Relaxed structures: Zn2STe

Shear strain was applied to Zn2STe between [1-100] and [11-20]. The strain is the decrease of the right angle between them, in hundredths of a radian. Indices refer to the conventional cell of the ordered crystal (P3m1). Only the atoms relaxed in the strained cells.

Zn2STe (P3m1), relaxed in PBE (GPAW):
{"group": "P3m1", "cell": {"a": 4.111, "c": 13.43}, "sites": [["S", "1a", 0, 0, 0.9263], ["S", "1b", "1/3", "2/3", 0.7001], ["Te", "1b", "1/3", "2/3", 0.1737], ["Te", "1c", "2/3", "1/3", 0.4476], ["Zn", "1a", 0, 0, 0.7503], ["Zn", "1b", "1/3", "2/3", 0.5254], ["Zn", "1b", "1/3", "2/3", 0.9757], ["Zn", "1c", "2/3", "1/3", 0.2509]]}

Zn2STe (P3m1), +1.12% shear strain between [1-100] and [11-20], relaxed in PBE (GPAW):
8
Lattice="3.5721 2.0757 0 -3.5491 2.0358 0 0 0 13.4295" pbc="T T T"
Te -1.175 2.047 2.333
Zn 1.198 2.072 3.37
Te 1.198 2.079 6.011
Zn -1.176 2.054 7.056
S -1.175 2.052 9.402
Zn 0.023 4.11 10.077
S 0.023 4.094 12.44
Zn -1.175 2.036 13.103

Zn2STe (P3m1), +2.25% shear strain between [1-100] and [11-20], relaxed in PBE (GPAW):
8
Lattice="3.5837 2.0958 0 -3.5375 2.0157 0 0 0 13.4295" pbc="T T T"
Te -1.164 2.038 2.333
Zn 1.21 2.088 3.37
Te 1.209 2.103 6.011
Zn -1.164 2.053 7.056
S -1.164 2.048 9.402
Zn 0.047 4.108 10.077
S 0.047 4.077 12.44
Zn -1.164 2.017 13.103

Zn2STe (P3m1), +3.38% shear strain between [1-100] and [11-20], relaxed in PBE (GPAW):
8
Lattice="3.5953 2.1159 0 -3.5259 1.9955 0 0 0 13.4295" pbc="T T T"
Te -1.152 2.029 2.333
Zn 1.222 2.104 3.37
Te 1.22 2.127 6.01
Zn -1.154 2.051 7.056
S -1.152 2.044 9.401
Zn 0.071 4.106 10.077
S 0.071 4.059 12.44
Zn -1.152 1.997 13.103
